BaSb4 (P21/c)

BaSb4 was derived from CaP4 (P21/c) by replacing P by Sb, then replacing Ca by Ba.

VASP relaxed the cell in PBEsol, with PBE PAW potentials (Sb, Ba_sv_GW), a 520 eV cutoff, Gaussian smearing of 0.1 eV.

Computing times, on virtual CPUs of a shared Intel Xeon server
Method | k-points | One run
PBEsol (VASP) | 6×5×4 | 5.2 min on 2 CPUs
One run is the wall time to compute the 10-atom cell from scratch, at fixed geometry with those k-points, plus any analysis of its bands, orbitals and charges, which differs between methods.

The cell's proportions changed by 30% as it relaxed.

The crystal is monoclinic (P21/c). Its primitive cell in extended XYZ format, in Å:
10
Lattice="6.586 0 0.5179 0 5.9672 0 -0.5015 0 10.0362" pbc="T T T"
Sb 1.616 4.76 2.737
Sb 4.469 1.207 7.817
Sb 4.719 1.776 2.799
Sb 1.365 4.191 7.755
Sb 2.19 0.557 6.329
Sb 3.894 5.41 4.225
Sb 3.644 3.541 9.243
Sb 2.441 2.426 1.311
Ba -0.251 2.984 5.018
Ba 0 0 0

Ba has 6 Sb at 3.40 to 3.68 Å.

Property | PBEsol
Formation energy (eV/atom) | −0.232
Volume per atom (Å³) | 39.60

It has no band gap in PBEsol. SG4 in the program VASP has no result, as its relaxation didn't settle in 14 steps. Local-orbital LDA in the program SIESTA has no result, as its relaxation didn't settle in 14 steps.

At 0 K, PBEsol finds almost no stiffness against one strain.